Relaxed structures: Ba2Mg3In4Al

In Ba2Mg3In4Al, one In atom in 16 (site 3 of 3) was replaced by Cd or Pb. All runs used one cell of 40 atoms, in which the atoms and the lattice relaxed.

Ba2Mg3In4Al (P-4m2), relaxed in r2SCAN:
{"group": "P-4m2", "cell": {"a": 4.801, "c": 12.447}, "sites": [["Al", "1b", 0.5, 0.5, 0], ["Ba", "2g", 0, 0.5, 0.2428], ["In", "1c", 0.5, 0.5, 0.5], ["In", "1d", 0, 0, 0.5], ["In", "2g", 0, 0.5, 0.8694], ["Mg", "1a", 0, 0, 0], ["Mg", "2g", 0, 0.5, 0.6376]]}

Ba2Mg3In4Al (P-4m2), relaxed in PBEsol:
{"group": "P-4m2", "cell": {"a": 4.743, "c": 12.332}, "sites": [["Al", "1b", 0.5, 0.5, 0], ["Ba", "2g", 0, 0.5, 0.242], ["In", "1c", 0.5, 0.5, 0.5], ["In", "1d", 0, 0, 0.5], ["In", "2g", 0, 0.5, 0.8691], ["Mg", "1a", 0, 0, 0], ["Mg", "2g", 0, 0.5, 0.639]]}

Ba2Mg3In4Al (P-4m2), relaxed in HSE06:
{"group": "P-4m2", "cell": {"a": 4.793, "c": 12.52}, "sites": [["Al", "1b", 0.5, 0.5, 0], ["Ba", "2g", 0, 0.5, 0.2419], ["In", "1c", 0.5, 0.5, 0.5], ["In", "1d", 0, 0, 0.5], ["In", "2g", 0, 0.5, 0.8694], ["Mg", "1a", 0, 0, 0], ["Mg", "2g", 0, 0.5, 0.6391]]}

Cd substituting for In (site 3 of 3) in Ba2Mg3In4Al (P-4m2), 1 in 16, relaxed in r2SCAN:
40
Lattice="0 9.5869 0 -9.63 0 0 4.815 4.7934 12.4189" pbc="T T T"
Al -7.219 2.397 0.006
Al -2.411 2.397 0.006
Mg -4.815 4.802 0.001
Mg 0 4.812 0.005
Mg -4.815 9.578 0.001
Mg 0 9.568 0.005
In -7.222 4.803 1.61
In -2.408 4.803 1.61
In -7.222 9.577 1.61
In -2.408 9.577 1.61
Ba -4.815 2.397 3.013
Ba 0 2.397 3.014
Ba -4.815 7.19 3.018
Ba 0 7.19 3.021
Mg -7.219 4.798 4.501
Mg -2.411 4.798 4.501
Mg -7.219 9.582 4.501
Mg -2.411 9.582 4.501
In -2.396 2.397 6.209
In 2.396 2.397 6.209
In -4.815 4.797 6.204
In 0 4.78 6.204
In -2.405 7.19 6.217
In 2.405 7.19 6.217
In -4.815 9.583 6.204
In 0 9.6 6.204
Mg -4.815 7.19 7.918
Mg 0 7.19 7.915
Mg -4.815 11.984 7.904
Mg 0 11.984 7.951
Ba -2.414 4.792 9.402
Ba 2.414 4.792 9.402
Ba -2.414 9.588 9.402
Ba 2.414 9.588 9.402
In -4.815 7.19 10.81
In 0 7.19 10.804
In -4.815 11.984 10.792
Cd 0 11.984 10.825
Al -2.411 11.984 12.404
Al 2.411 11.984 12.404

Cd substituting for In (site 3 of 3) in Ba2Mg3In4Al (P-4m2), 1 in 16, relaxed in PBEsol:
40
Lattice="0 9.4565 0 -9.5168 0 0 4.7584 4.7283 12.3158" pbc="T T T"
Al -7.134 2.364 0.005
Al -2.383 2.364 0.005
Mg -4.758 4.745 0
Mg 0 4.746 0.008
Mg -4.758 9.44 0
Mg 0 9.439 0.008
In -7.137 4.739 1.603
In -2.38 4.739 1.603
In -7.137 9.446 1.603
In -2.38 9.446 1.603
Ba -4.758 2.364 2.979
Ba 0 2.364 2.972
Ba -4.758 7.092 2.977
Ba 0 7.092 2.986
Mg -7.136 4.731 4.445
Mg -2.381 4.731 4.445
Mg -7.136 9.454 4.445
Mg -2.381 9.454 4.445
In -4.758 4.736 6.146
In -4.758 9.449 6.146
In 0 4.709 6.153
In -2.38 7.092 6.168
In 2.38 7.092 6.168
In 0 9.476 6.153
In -2.36 11.821 6.165
In 2.36 11.821 6.165
Mg -4.758 7.092 7.873
Mg 0 7.092 7.865
Mg -4.758 11.821 7.852
Mg 0 11.821 7.922
Ba -2.386 4.727 9.333
Ba 2.386 4.727 9.333
Ba -2.386 9.457 9.333
Ba 2.386 9.457 9.333
In -4.758 7.092 10.717
In 0 7.092 10.709
In -4.758 11.821 10.696
Cd 0 11.821 10.733
Al -2.374 11.821 12.293
Al 2.374 11.821 12.293

Cd substituting for In (site 3 of 3) in Ba2Mg3In4Al (P-4m2), 1 in 16, relaxed in HSE06:
40
Lattice="0 9.5478 0 -9.6331 0 0 4.8165 4.7739 12.5094" pbc="T T T"
Al -7.222 2.387 0.006
Al -2.411 2.387 0.006
Mg -4.817 4.774 0.016
Mg 0 4.796 0.014
Mg -4.817 9.548 0.016
Mg 0 9.525 0.014
In -7.228 4.784 1.624
In -2.405 4.784 1.624
In -7.228 9.538 1.624
In -2.405 9.538 1.624
Ba -4.817 2.387 3.024
Ba 0 2.387 3.023
Ba -4.817 7.161 3.02
Ba 0 7.161 3.032
Mg -7.22 4.78 4.511
Mg -2.413 4.78 4.511
Mg -7.22 9.542 4.511
Mg -2.413 9.542 4.511
In -4.817 4.776 6.239
In 0 4.763 6.24
In -4.817 9.546 6.239
In 0 9.559 6.24
In -2.402 7.161 6.268
In 2.402 7.161 6.268
In -2.399 11.935 6.259
In 2.399 11.935 6.259
Mg -4.817 7.161 7.992
Mg 0 7.161 7.995
Mg -4.817 11.935 7.981
Mg 0 11.935 8.022
Ba -2.417 4.774 9.478
Ba 2.417 4.774 9.478
Ba -2.417 9.548 9.478
Ba 2.417 9.548 9.478
In -4.817 7.161 10.89
In 0 7.161 10.883
In -4.817 11.935 10.868
Cd 0 11.935 10.904
Al -2.422 11.935 12.498
Al 2.422 11.935 12.498

Pb substituting for In (site 3 of 3) in Ba2Mg3In4Al (P-4m2), 1 in 16, relaxed in r2SCAN:
40
Lattice="0 9.5961 0 -9.6023 0 0 4.8012 4.798 12.4669" pbc="T T T"
Mg -4.801 0.026 0.005
Mg 0 0.005 0.008
Mg -4.801 4.772 0.005
Mg 0 4.793 0.008
Al -7.252 7.197 0.04
Al -2.351 7.197 0.04
In -7.197 4.793 1.633
In -2.405 4.793 1.633
In -7.197 9.601 1.633
In -2.405 9.601 1.633
Ba -4.801 2.399 3.029
Ba 0 2.399 3.016
Ba -4.801 7.197 3.032
Ba 0 7.197 3.054
Mg -7.203 4.795 4.515
Mg -2.399 4.795 4.515
Mg -7.203 9.599 4.515
Mg -2.399 9.599 4.515
In -7.181 2.399 6.233
In -2.422 2.399 6.233
In -4.801 4.793 6.234
In 0 4.813 6.226
In -2.401 7.197 6.235
In 2.401 7.197 6.235
In -4.801 9.601 6.234
In 0 9.581 6.226
Mg -4.801 7.197 7.945
Mg 0 11.995 7.886
Mg 0 7.197 7.954
Mg -4.801 11.995 7.963
Ba -2.394 4.803 9.436
Ba 2.394 4.803 9.436
Ba -2.394 9.591 9.436
Ba 2.394 9.591 9.436
In -4.801 7.197 10.836
In 0 7.197 10.823
In -4.801 11.995 10.832
Pb 0 11.995 10.814
Al -2.398 7.197 12.462
Al 2.398 7.197 12.462

Pb substituting for In (site 3 of 3) in Ba2Mg3In4Al (P-4m2), 1 in 16, relaxed in PBEsol:
40
Lattice="0 9.4893 0 -9.4841 0 0 4.7421 4.7446 12.3578" pbc="T T T"
Mg -4.742 0.031 0.01
Mg 0 0.007 0.004
Mg -4.742 4.713 0.01
Mg 0 4.738 0.004
Al -7.163 7.117 0.044
Al -2.321 7.117 0.044
In -7.111 4.737 1.624
In -2.373 4.737 1.624
In -7.111 9.497 1.624
In -2.373 9.497 1.624
Ba -4.742 2.372 2.994
Ba 0 2.372 2.98
Ba -4.742 7.117 2.991
Ba 0 7.117 3.011
Mg -7.113 4.743 4.459
Mg -2.371 4.743 4.459
Mg -7.113 9.491 4.459
Mg -2.371 9.491 4.459
In -7.092 2.372 6.174
In -2.392 2.372 6.174
In -4.742 4.74 6.181
In 0 4.761 6.172
In -2.371 7.117 6.179
In 2.371 7.117 6.179
In -4.742 9.494 6.181
In 0 9.472 6.172
Mg 0 11.862 7.831
Mg -4.742 7.117 7.893
Mg 0 7.117 7.901
Mg -4.742 11.862 7.908
Ba -2.366 4.75 9.365
Ba 2.366 4.75 9.365
Ba -2.366 9.484 9.365
Ba 2.366 9.484 9.365
In -4.742 7.117 10.734
In 0 7.117 10.723
In -4.742 11.862 10.732
Pb 0 11.862 10.718
Al -2.37 7.117 12.352
Al 2.37 7.117 12.352

Pb substituting for In (site 3 of 3) in Ba2Mg3In4Al (P-4m2), 1 in 16, relaxed in HSE06:
40
Lattice="0 9.589 0 -9.5825 0 0 4.7913 4.7945 12.5342" pbc="T T T"
Mg 0 0.006 0.009
Mg 0 4.788 0.009
Al -7.232 7.192 0.039
Al -2.35 7.192 0.039
In -7.181 4.789 1.641
In -2.402 4.789 1.641
In -7.181 9.595 1.641
In -2.402 9.595 1.641
Ba -4.791 2.397 3.032
Ba 0 2.397 3.017
Ba -4.791 7.192 3.035
Ba 0 7.192 3.059
Mg -7.189 4.792 4.521
Mg -2.394 4.792 4.521
Mg -7.189 9.592 4.521
Mg -2.394 9.592 4.521
In -7.167 2.397 6.266
In -2.416 2.397 6.266
In -4.791 4.79 6.271
In 0 4.807 6.262
In -7.185 7.192 6.268
In -2.398 7.192 6.268
In -4.791 9.594 6.271
In 0 9.576 6.262
Mg -4.791 7.192 8.008
Mg 0 7.192 8.014
Mg -4.791 11.986 8.024
Mg 0 11.986 7.953
Ba -2.386 4.799 9.5
Ba 2.386 4.799 9.5
Ba -2.386 9.584 9.5
Ba 2.386 9.584 9.5
In -4.791 7.192 10.896
In 0 7.192 10.879
In -4.791 11.986 10.892
Pb 0 11.986 10.877
Mg 0 4.821 12.532
Al -2.392 7.192 12.53
Al 2.392 7.192 12.53
Mg 0 9.562 12.532
